Cubic PbSrTi2O6 from first principles

PbSrTi2O6 was derived from BaSrTi2O6 (I-42m; itself made from SrTiO3 by substitution) by replacing Ba by Pb.

LDA: plane-wave DFT (VASP), gave the structure
HSEsol: hybrid DFT (VASP), at the LDA geometry
SevenNet-0: machine-learned potential, relaxed for itself
mBJ: DFT with a model potential (VASP), at the LDA geometry

Computing times, on virtual CPUs of a shared server
Method | k-points | One run
LDA (VASP) | 6×6×6 | 78 s on 1 CPU
mBJ (VASP) | 6×6×6 | 9.7 min on 1 CPU
HSEsol (VASP) | 3×3×3 | 9.7 min on 2 CPUs
SevenNet-0 | n/a | under 1 s on 1 CPU
One run is the wall time to compute the 10-atom cell from scratch, at fixed geometry with those k-points, plus any analysis of its bands, orbitals and charges, which differs between methods.

A machine-learned potential finds that this structure, once disturbed, distorts and gains at least 11 meV per atom. The HSEsol k-mesh misses a band edge, which was reached by a step of 0.24 eV along the LDA bands. Spin-orbit coupling is left out of the properties listed below, though the crystal holds Pb.

Property | Method and value
Band gap (eV) | LDA gives 1.86, HSEsol gives 3.08, mBJ gives 2.65
Formation energy (eV/atom) | LDA gives −3.138, SevenNet-0 gives −2.754
Volume per atom (Å³) | LDA gives 11.65, SevenNet-0 gives 12.40
Bulk modulus (GPa) | LDA gives 203, SevenNet-0 gives 166
Harmonic-mean electron mass (m_e) | LDA gives 0.569
Shear modulus (GPa) | LDA gives 114, SevenNet-0 gives 92
Debye temperature from elasticity (K) | LDA gives 593, SevenNet-0 gives 536

In LDA the gap is nearly direct; the valence edge is mainly O p and Pb s; the conduction edge is mainly Ti d.

At 0 K, SevenNet-0 finds it unstable, with imaginary vibration at the zone centre (down to 155i cm⁻¹).

{"space_group": "Fm-3m (No. 225)", "abc_angstrom": [7.752, 7.752, 7.752], "angles": [90, 90, 90], "sites": [["O", "24d", 0, 0.25, 0.25], ["Ti", "8c", 0.25, 0.25, 0.25], ["Sr", "4a", 0, 0, 0], ["Pb", "4b", 0, 0, 0.5]]}

Ti has 6 O at 1.94 Å.